Computed properties of Mg2AgPd3Al4 (P1)

Mg2AgPd3Al4 was built from MgAg2Al2 (C2/m) by replacing 75% of the Ag by Pd in an ordered pattern.

How was it computed?
Structure relaxed by r2SCAN in the program VASP. Relaxed separately: the machine-learned potential MACE-MPA-0 and SOGGA (VASP).

Computing times, on virtual CPUs of a shared Intel Xeon server
Method | k-points | One run
r2SCAN (VASP) | 7×7×5 | 5.1 min on 2 CPUs
SOGGA (VASP) | 7×7×5 | 4.5 min on 1 CPU
MACE-MPA-0 | n/a | under 1 s on 1 CPU
One run is the wall time to compute the 10-atom cell from scratch, at fixed geometry with those k-points, plus any analysis of its bands, orbitals and charges, which differs between methods.

The relaxed crystal lies within 0.1 Å of the higher symmetry C2. In a test of crystals so near a higher symmetry, about one in twenty had stopped over 1 meV per atom short of its minimum. SOGGA is a GGA for solids, which keeps the gradient expansion to second order. The density of states is a broadened average over interpolated bands, and can be 20% or more from the value at the Fermi level itself.

Where are the atoms?
data_Mg2AgPd3Al4
_symmetry_space_group_name_H-M 'P1'
_symmetry_Int_Tables_number 1
_cell_length_a 5.262
_cell_length_b 5.264
_cell_length_c 6.775
_cell_angle_alpha 82.67
_cell_angle_beta 67.32
_cell_angle_gamma 71.08
loop_
_atom_site_label
_atom_site_fract_x
_atom_site_fract_y
_atom_site_fract_z
Mg1 0.9972 0.0006 0.0061
Mg2 0.4971 0.4998 0.0045
Al1 0.9775 0.2558 0.5504
Al2 0.4725 0.7436 0.5508
Al3 0.0277 0.7524 0.438
Al4 0.5336 0.248 0.4384
Pd1 0.3857 0.0008 0.2275
Pd2 0.8896 0.5011 0.2184
Ag1 0.604 0.9988 0.7944
Pd3 0.1149 0.4992 0.7713

What does the calculation predict?
Formation energy (eV/atom): r2SCAN gives −0.505, MACE-MPA-0 gives −0.511, SOGGA gives −0.480
Volume per atom (Å³): r2SCAN gives 16.38, MACE-MPA-0 gives 16.75, SOGGA gives 16.02
Bulk modulus (GPa): MACE-MPA-0 gives 78
Density of states within 0.4 eV of E_F (states/eV per atom): r2SCAN gives 0.31, SOGGA gives 0.32

It has no band gap in r2SCAN, and the states at the Fermi level are mainly Pd d and Pd p. The force field EAM has no result, as it relaxes the crystal to another structure.

What is known of its stability?
At 0 K, MACE-MPA-0 finds no imaginary vibration in a supercell of 80 atoms. Its r2SCAN energy of mixing from MgAg2Al2 and MgPd2Al2 in the C2/m structure is −9 meV/atom.